Relaxed structures: InAlAsSb

In InAlAsSb, one Sb atom in 6 (next to 1 Al and 3 In) was replaced by P or Se. All runs used one cell of 24 atoms, in which the atoms and the lattice relaxed.

InAlAsSb (Pm), relaxed in r2SCAN+D3(BJ)-ATM (our DFT code):
{"group": "Pm", "cell": {"a": 7.478, "b": 4.319, "c": 10.568, "beta": 90.11}, "sites": [["Al", "1a", 0.014, 0, 0.9929], ["Al", "1b", 0.4856, 0.5, 0.0134], ["Al", "1b", 0.8482, 0.5, 0.3288], ["As", "1a", 0.0073, 0, 0.7598], ["As", "1a", 0.3286, 0, 0.0762], ["As", "1b", 0.153, 0.5, 0.4127], ["In", "1a", 0.3187, 0, 0.3275], ["In", "1a", 0.6812, 0, 0.6743], ["In", "1b", 0.1535, 0.5, 0.6627], ["Sb", "1a", 0.678, 0, 0.4096], ["Sb", "1b", 0.4943, 0.5, 0.7649], ["Sb", "1b", 0.8376, 0.5, 0.0773]]}

InAlAsSb (Pm), relaxed in r2SCAN0 (our DFT code):
{"group": "Pm", "cell": {"a": 7.461, "b": 4.308, "c": 10.555, "beta": 90.13}, "sites": [["Al", "1a", 0.4859, 0, 0.013], ["Al", "1a", 0.8482, 0, 0.329], ["Al", "1b", 0.0139, 0.5, 0.9926], ["As", "1a", 0.1536, 0, 0.413], ["As", "1b", 0.0068, 0.5, 0.759], ["As", "1b", 0.3286, 0.5, 0.0768], ["In", "1a", 0.1536, 0, 0.6627], ["In", "1b", 0.3189, 0.5, 0.3277], ["In", "1b", 0.6807, 0.5, 0.6742], ["Sb", "1a", 0.4943, 0, 0.7644], ["Sb", "1a", 0.8377, 0, 0.0775], ["Sb", "1b", 0.6776, 0.5, 0.4101]]}

InAlAsSb (Pm), relaxed in HSE06 (our DFT code):
{"group": "Pm", "cell": {"a": 7.503, "b": 4.333, "c": 10.611, "beta": 90.13}, "sites": [["Al", "1a", 0.0137, 0, 0.993], ["Al", "1b", 0.4861, 0.5, 0.0127], ["Al", "1b", 0.8481, 0.5, 0.3289], ["As", "1a", 0.0067, 0, 0.7595], ["As", "1a", 0.3287, 0, 0.0763], ["As", "1b", 0.1534, 0.5, 0.4129], ["In", "1a", 0.3189, 0, 0.3275], ["In", "1a", 0.6808, 0, 0.6742], ["In", "1b", 0.1535, 0.5, 0.663], ["Sb", "1a", 0.678, 0, 0.4098], ["Sb", "1b", 0.4944, 0.5, 0.7644], ["Sb", "1b", 0.8377, 0.5, 0.0776]]}

InAlAsSb (Pm), relaxed in LDA (CP2K):
{"group": "Pm", "cell": {"a": 7.423, "b": 4.291, "c": 10.482, "beta": 90.08}, "sites": [["Al", "1a", 0.0133, 0, 0.9936], ["Al", "1b", 0.4865, 0.5, 0.013], ["Al", "1b", 0.8474, 0.5, 0.329], ["As", "1a", 0.0072, 0, 0.7597], ["As", "1a", 0.329, 0, 0.0759], ["As", "1b", 0.1532, 0.5, 0.4126], ["In", "1a", 0.3192, 0, 0.3276], ["In", "1a", 0.6807, 0, 0.6742], ["In", "1b", 0.1537, 0.5, 0.6628], ["Sb", "1a", 0.6779, 0, 0.4097], ["Sb", "1b", 0.4944, 0.5, 0.7644], ["Sb", "1b", 0.8376, 0.5, 0.0775]]}

P substituting for Sb (next to 1 Al and 3 In) in InAlAsSb (Pm), 1 in 6, relaxed in r2SCAN (our DFT code):
24
Lattice="-7.4389 4.3011 0.0047 7.4389 4.3011 -0.0047 0.0067 4.3011 -10.5061" pbc="T T T"
Al 3.611 6.452 -10.384
As -4.966 8.579 -9.76
As 2.473 8.625 -9.765
Sb -1.227 6.452 -9.668
Sb -1.204 10.753 -9.707
In -5.044 8.589 -7.1
In 2.395 8.615 -7.105
Al -1.124 10.753 -7.061
Al -1.128 6.452 -6.974
As -6.29 6.452 -6.18
As 1.188 6.452 -6.151
Sb -2.398 4.275 -6.148
Sb -2.398 8.628 -6.148
In 1.14 2.151 -3.548
In 1.266 6.452 -3.475
In -2.459 4.17 -3.342
In 4.98 4.432 -3.347
As 0.034 4.298 -2.527
Sb -3.754 6.452 -2.486
P 3.668 6.452 -2.459
As 0.034 8.605 -2.527
Al -7.332 4.317 -0.065
Al 0.107 4.285 -0.07
Al 3.629 6.452 -0.066

P substituting for Sb (next to 1 Al and 3 In) in InAlAsSb (Pm), 1 in 6, relaxed in PBEsol (our DFT code):
24
Lattice="-7.4146 4.2887 0.0035 7.4146 4.2887 -0.0035 0.0049 4.2887 -10.4619" pbc="T T T"
Al 3.597 6.433 -10.334
As -4.948 8.552 -9.717
As 2.467 8.603 -9.721
Sb -1.201 10.722 -9.676
Sb -1.228 6.433 -9.626
In -5.027 8.563 -7.07
In 2.387 8.592 -7.073
Al -1.123 10.722 -7.036
Al -1.127 6.433 -6.94
As -6.266 6.433 -6.155
Sb -2.394 4.261 -6.119
As 1.19 6.433 -6.125
Sb -2.394 8.605 -6.119
In 1.134 2.144 -3.535
In 1.263 6.433 -3.462
In -2.454 4.157 -3.326
In 4.96 4.42 -3.329
As 0.033 4.286 -2.523
Sb -3.745 6.433 -2.476
P 3.653 6.433 -2.453
As 0.033 8.58 -2.523
Al -7.307 4.307 -0.064
Al 0.108 4.27 -0.068
Al 3.619 6.433 -0.065

P substituting for Sb (next to 1 Al and 3 In) in InAlAsSb (Pm), 1 in 6, relaxed in r2SCAN+D3(BJ)-ATM (our DFT code):
24
Lattice="-7.4096 4.2841 0.0045 7.4096 4.2841 -0.0045 0.0064 4.2841 -10.4649" pbc="T T T"
Al 3.596 6.426 -10.341
As -4.946 8.544 -9.722
As 2.464 8.592 -9.726
Sb -1.2 10.71 -9.671
Sb -1.224 6.426 -9.63
In -5.023 8.555 -7.073
In 2.386 8.581 -7.077
Al -1.12 10.71 -7.035
Al -1.124 6.426 -6.947
As -6.265 6.426 -6.158
Sb -2.389 4.258 -6.123
As 1.184 6.426 -6.127
Sb -2.389 8.594 -6.123
In 1.136 2.142 -3.536
In 1.262 6.426 -3.463
In -2.449 4.153 -3.328
In 4.96 4.415 -3.333
As 0.035 4.282 -2.518
Sb -3.739 6.426 -2.475
As 0.035 8.57 -2.518
P 3.652 6.426 -2.447
Al -7.303 4.3 -0.065
Al 0.107 4.268 -0.07
Al 3.615 6.426 -0.063

P substituting for Sb (next to 1 Al and 3 In) in InAlAsSb (Pm), 1 in 6, relaxed in r2SCAN0 (our DFT code):
24
Lattice="-7.3927 4.2732 0.0057 7.3927 4.2732 -0.0057 0.0081 4.2732 -10.4524" pbc="T T T"
Al 3.591 6.41 -10.331
As -4.935 8.523 -9.701
As 2.458 8.57 -9.707
Sb -1.195 10.683 -9.656
Sb -1.219 6.41 -9.618
In -5.011 8.533 -7.06
In 2.382 8.559 -7.066
Al -1.117 10.683 -7.024
Al -1.122 6.41 -6.94
Sb -2.386 4.248 -6.113
As -6.246 6.41 -6.145
As 1.184 6.41 -6.119
Sb -2.386 8.572 -6.113
In 1.135 2.137 -3.531
In 1.26 6.41 -3.461
In -2.443 4.146 -3.326
In 4.95 4.4 -3.332
As 0.035 4.271 -2.521
Sb -3.731 6.41 -2.473
P 3.647 6.41 -2.454
As 0.035 8.549 -2.521
Al -7.287 4.289 -0.067
Al 0.105 4.257 -0.073
Al 3.607 6.41 -0.066

P substituting for Sb (next to 1 Al and 3 In) in InAlAsSb (Pm), 1 in 6, relaxed in HSE06 (our DFT code):
24
Lattice="-7.434 4.2976 0.0057 7.434 4.2976 -0.0057 0.0081 4.2976 -10.5064" pbc="T T T"
Al 3.613 6.446 -10.387
As -4.96 8.572 -9.756
As 2.474 8.619 -9.762
Sb -1.225 6.446 -9.668
Sb -1.201 10.744 -9.705
In -5.039 8.582 -7.099
In 2.395 8.608 -7.104
Al -1.124 10.744 -7.061
Al -1.129 6.446 -6.977
As -6.282 6.446 -6.177
As 1.188 6.446 -6.151
Sb -2.397 4.272 -6.147
Sb -2.397 8.621 -6.147
In 1.14 2.149 -3.545
In 1.266 6.446 -3.474
In -2.458 4.169 -3.343
In 4.976 4.426 -3.349
As 0.033 4.295 -2.529
Sb -3.751 6.446 -2.486
P 3.668 6.446 -2.466
As 0.033 8.598 -2.529
Al -7.329 4.314 -0.063
Al 0.105 4.282 -0.069
Al 3.63 6.446 -0.071

P substituting for Sb (next to 1 Al and 3 In) in InAlAsSb (Pm), 1 in 6, relaxed in LDA (CP2K):
24
Lattice="-7.3566 4.2552 0.0031 7.3566 4.2552 -0.0031 0.0044 4.2552 -10.3821" pbc="T T T"
Al 3.575 6.383 -10.261
As 2.446 8.534 -9.651
Sb -1.217 6.383 -9.551
As -4.91 8.487 -9.648
Sb -1.192 10.638 -9.594
In -4.986 8.496 -7.017
In 2.37 8.524 -7.02
Al -1.119 10.638 -6.979
Al -1.124 6.383 -6.889
Sb -2.374 4.229 -6.077
As -6.222 6.383 -6.108
As 1.175 6.383 -6.08
Sb -2.374 8.537 -6.077
In 1.128 2.128 -3.504
In 1.255 6.383 -3.436
In -2.434 4.128 -3.307
In 4.922 4.382 -3.31
As 0.033 4.254 -2.497
Sb -3.713 6.383 -2.458
As 0.033 8.512 -2.497
P 3.628 6.383 -2.434
Al 0.101 4.239 -0.062
Al -7.256 4.272 -0.059
Al 3.595 6.383 -0.062

Se substituting for Sb (next to 1 Al and 3 In) in InAlAsSb (Pm), 1 in 6, relaxed in r2SCAN (our DFT code):
24
Lattice="-7.5032 4.331 -0.0029 7.5032 4.331 0.0029 -0.004 4.331 -10.5846" pbc="T T T"
Al 3.651 10.828 -10.53
Al 3.634 6.497 -10.407
Sb -1.238 6.497 -9.754
As -5.024 8.639 -9.835
As 2.479 8.685 -9.832
Sb -1.222 10.828 -9.768
In 2.388 4.321 -7.158
In 2.388 8.672 -7.158
Al -1.152 6.497 -7.059
Al -1.138 10.828 -7.106
Sb -2.437 4.31 -6.232
As -6.355 6.497 -6.238
As 1.166 6.497 -6.229
Sb -2.437 8.683 -6.232
In 1.15 2.166 -3.598
In 1.144 6.497 -3.558
In -2.393 4.321 -3.423
In -2.393 8.672 -3.423
As 0.058 4.311 -2.52
Sb -3.815 6.497 -2.467
Se 3.713 6.497 -2.454
As 0.058 8.683 -2.52
Al -7.394 4.335 -0.054
Al 0.109 4.327 -0.051

Se substituting for Sb (next to 1 Al and 3 In) in InAlAsSb (Pm), 1 in 6, relaxed in PBEsol (our DFT code):
24
Lattice="-7.4724 4.3167 0.0002 7.4724 4.3167 -0.0002 0.0003 4.3167 -10.5462" pbc="T T T"
Al 3.64 10.792 -10.496
Al 3.624 6.475 -10.36
As -4.996 8.61 -9.792
As 2.476 8.656 -9.793
Sb -1.23 6.475 -9.719
Sb -1.212 10.792 -9.737
In 2.385 4.305 -7.133
In 2.385 8.645 -7.133
Al -1.129 10.792 -7.083
Al -1.145 6.475 -7.031
Sb -2.425 4.296 -6.208
As -6.317 6.475 -6.213
As 1.173 6.475 -6.209
Sb -2.425 8.654 -6.208
In 1.15 2.158 -3.589
In 1.13 6.475 -3.551
In -2.389 4.306 -3.409
In -2.389 8.644 -3.409
As 0.06 4.294 -2.513
Se 3.689 6.475 -2.457
As 0.06 8.656 -2.513
Sb -3.8 6.475 -2.448
Al -7.363 4.323 -0.047
Al 0.109 4.311 -0.047

Se substituting for Sb (next to 1 Al and 3 In) in InAlAsSb (Pm), 1 in 6, relaxed in r2SCAN+D3(BJ)-ATM (our DFT code):
24
Lattice="-7.4707 4.3137 -0.0039 7.4707 4.3137 0.0039 -0.0055 4.3137 -10.5409" pbc="T T T"
Al 3.633 10.784 -10.485
Al 3.616 6.471 -10.357
As -5.002 8.604 -9.795
As 2.468 8.651 -9.792
Sb -1.236 6.471 -9.715
Sb -1.218 10.784 -9.73
In 2.377 4.304 -7.129
In 2.377 8.638 -7.129
Al -1.135 10.784 -7.079
Al -1.15 6.471 -7.03
Sb -2.429 4.293 -6.206
As -6.328 6.471 -6.216
As 1.16 6.471 -6.204
Sb -2.429 8.648 -6.206
In 1.147 2.157 -3.586
In 1.139 6.471 -3.546
In -2.383 4.303 -3.408
In -2.383 8.639 -3.408
As 0.06 4.293 -2.51
Sb -3.799 6.471 -2.453
As 0.06 8.648 -2.51
Se 3.695 6.471 -2.443
Al -7.361 4.318 -0.054
Al 0.11 4.31 -0.05

Se substituting for Sb (next to 1 Al and 3 In) in InAlAsSb (Pm), 1 in 6, relaxed in HSE06 (our DFT code):
24
Lattice="-7.4892 4.3349 0.0098 7.4892 4.3349 -0.0098 0.0138 4.3349 -10.5843" pbc="T T T"
Al 3.656 10.837 -10.535
Al 3.646 6.502 -10.423
Sb -1.22 6.502 -9.757
As -4.998 8.652 -9.819
As 2.491 8.688 -9.828
Sb -1.201 10.837 -9.766
In 2.398 4.327 -7.157
In 2.398 8.678 -7.157
Al -1.132 6.502 -7.062
Al -1.124 10.837 -7.105
Sb -2.414 4.318 -6.229
As -6.322 6.502 -6.226
As 1.186 6.502 -6.224
Sb -2.414 8.687 -6.229
In 1.153 2.167 -3.596
In 1.136 6.502 -3.55
In -2.392 4.317 -3.421
In 5.098 4.353 -3.431
As 0.057 4.311 -2.524
Sb -3.794 6.502 -2.469
Se 3.709 6.502 -2.457
As 0.057 8.694 -2.524
Al 0.102 4.327 -0.052
Al -7.387 4.342 -0.042

Se substituting for Sb (next to 1 Al and 3 In) in InAlAsSb (Pm), 1 in 6, relaxed in LDA (CP2K):
24
Lattice="-7.4099 4.283 0.0006 7.4099 4.283 -0.0006 0.0009 4.283 -10.4688" pbc="T T T"
Al 3.614 10.708 -10.42
Al 3.6 6.425 -10.293
As -4.954 8.545 -9.724
As 2.456 8.587 -9.725
Sb -1.201 10.708 -9.658
Sb -1.218 6.425 -9.645
In 2.368 4.271 -7.082
In 2.368 8.578 -7.082
Al -1.14 6.425 -6.981
Al -1.126 10.708 -7.028
Sb -2.402 4.263 -6.164
As -6.268 6.425 -6.168
As 1.161 6.425 -6.165
Sb -2.402 8.586 -6.164
In 1.143 2.142 -3.56
In 1.124 6.425 -3.525
In -2.37 4.273 -3.387
In -2.37 8.577 -3.387
As 0.06 4.261 -2.49
As 0.06 8.588 -2.49
Sb -3.765 6.425 -2.432
Se 3.661 6.425 -2.441
Al -7.308 4.288 -0.042
Al 0.102 4.279 -0.043
